Relaxed structures: RbK2TlBr4

Biaxial strain was applied to RbK2TlBr4 in the (001) plane. Positive strain is tensile. Indices refer to the conventional cell of the ordered crystal (P2/m). On the hexagonal axes of the simpler crystal in which Rb and Tl aren't told apart, (001) is of the type {0001}. The atoms and the rest of the lattice relaxed, so that the only stress is the imposed one.

RbK2TlBr4 (P2/m), +1.2% biaxial strain in the (001) plane, relaxed in r2SCAN:
{"group": "P2/m", "cell": {"a": 8.146, "b": 4.791, "c": 8.29, "beta": 109.82}, "sites": [["Br", "2m", 0.2579, 0, 0.7493], ["Br", "2n", 0.26, 0.5, 0.2571], ["K", "1e", 0.5, 0.5, 0], ["K", "1g", 0.5, 0, 0.5], ["Rb", "1a", 0, 0, 0], ["Tl", "1f", 0, 0.5, 0.5]]}

RbK2TlBr4 (P2/m), +1.2% biaxial strain in the (001) plane, relaxed in PBEsol:
{"group": "P2/m", "cell": {"a": 8.033, "b": 4.738, "c": 8.196, "beta": 109.87}, "sites": [["Br", "2m", 0.2555, 0, 0.7475], ["Br", "2n", 0.2583, 0.5, 0.2578], ["K", "1e", 0.5, 0.5, 0], ["K", "1g", 0.5, 0, 0.5], ["Rb", "1a", 0, 0, 0], ["Tl", "1f", 0, 0.5, 0.5]]}

RbK2TlBr4 (P2/m), +2.4% biaxial strain in the (001) plane, relaxed in r2SCAN:
{"group": "P2/m", "cell": {"a": 8.047, "b": 4.848, "c": 8.389, "beta": 110.32}, "sites": [["Br", "2m", 0.2578, 0, 0.7493], ["Br", "2n", 0.2598, 0.5, 0.2571], ["K", "1e", 0.5, 0.5, 0], ["K", "1g", 0.5, 0, 0.5], ["Rb", "1a", 0, 0, 0], ["Tl", "1f", 0, 0.5, 0.5]]}

RbK2TlBr4 (P2/m), +2.4% biaxial strain in the (001) plane, relaxed in PBEsol:
{"group": "P2/m", "cell": {"a": 7.934, "b": 4.794, "c": 8.294, "beta": 110.37}, "sites": [["Br", "2m", 0.2554, 0, 0.7475], ["Br", "2n", 0.258, 0.5, 0.2577], ["K", "1e", 0.5, 0.5, 0], ["K", "1g", 0.5, 0, 0.5], ["Rb", "1a", 0, 0, 0], ["Tl", "1f", 0, 0.5, 0.5]]}

RbK2TlBr4 (P2/m), +3.6% biaxial strain in the (001) plane, relaxed in r2SCAN:
{"group": "P2/m", "cell": {"a": 7.944, "b": 4.905, "c": 8.487, "beta": 110.84}, "sites": [["Br", "2m", 0.2578, 0, 0.7493], ["Br", "2n", 0.2595, 0.5, 0.257], ["K", "1e", 0.5, 0.5, 0], ["K", "1g", 0.5, 0, 0.5], ["Rb", "1a", 0, 0, 0], ["Tl", "1f", 0, 0.5, 0.5]]}

RbK2TlBr4 (P2/m), +3.6% biaxial strain in the (001) plane, relaxed in PBEsol:
{"group": "P2/m", "cell": {"a": 7.831, "b": 4.85, "c": 8.391, "beta": 110.9}, "sites": [["Br", "2m", 0.2554, 0, 0.7474], ["Br", "2n", 0.2576, 0.5, 0.2577], ["K", "1e", 0.5, 0.5, 0], ["K", "1g", 0.5, 0, 0.5], ["Rb", "1a", 0, 0, 0], ["Tl", "1f", 0, 0.5, 0.5]]}

RbK2TlBr4 (P2/m), +3.6% biaxial strain in the (001) plane, other dimensions held, relaxed in r2SCAN:
{"group": "P2/m", "cell": {"a": 8.275, "b": 4.905, "c": 8.487, "beta": 109.98}, "sites": [["Br", "2m", 0.2566, 0, 0.7485], ["Br", "2n", 0.2588, 0.5, 0.2572], ["K", "1e", 0.5, 0.5, 0], ["K", "1g", 0.5, 0, 0.5], ["Rb", "1a", 0, 0, 0], ["Tl", "1f", 0, 0.5, 0.5]]}

RbK2TlBr4 (P2/m), +3.6% biaxial strain in the (001) plane, other dimensions held, relaxed in PBEsol:
{"group": "P2/m", "cell": {"a": 8.161, "b": 4.85, "c": 8.391, "beta": 110.03}, "sites": [["Br", "2m", 0.2539, 0, 0.7464], ["Br", "2n", 0.2568, 0.5, 0.2579], ["K", "1e", 0.5, 0.5, 0], ["K", "1g", 0.5, 0, 0.5], ["Rb", "1a", 0, 0, 0], ["Tl", "1f", 0, 0.5, 0.5]]}
